Relaxed structures: La2CrO4

In La2CrO4, every Cr atom was replaced by Co, Ni or Sn. Each began in the structure of La2CrO4, and the atoms and the lattice relaxed within its symmetry.

La2CoO4 (I4/mmm), spin-polarized, unstable to distortion according to a learned potential, relaxed in PBE (VASP):
{"group": "I4/mmm", "cell": {"a": 3.828, "c": 12.827}, "sites": [["Co", "2a", 0, 0, 0], ["La", "4e", 0, 0, 0.3628], ["O", "4c", 0, 0.5, 0], ["O", "4e", 0, 0, 0.1798]]}

La2NiO4 (I4/mmm), spin-polarized, unstable to distortion according to a learned potential, relaxed in PBE (VASP):
{"group": "I4/mmm", "cell": {"a": 3.831, "c": 12.855}, "sites": [["La", "4e", 0, 0, 0.363], ["Ni", "2a", 0, 0, 0], ["O", "4c", 0, 0.5, 0], ["O", "4e", 0, 0, 0.1809]]}

La2SnO4 (I4/mmm), unstable to distortion according to a learned potential, relaxed in PBE (VASP):
{"group": "I4/mmm", "cell": {"a": 4.342, "c": 12.81}, "sites": [["La", "4e", 0, 0, 0.3557], ["O", "4c", 0, 0.5, 0], ["O", "4e", 0, 0, 0.1886], ["Sn", "2a", 0, 0, 0]]}
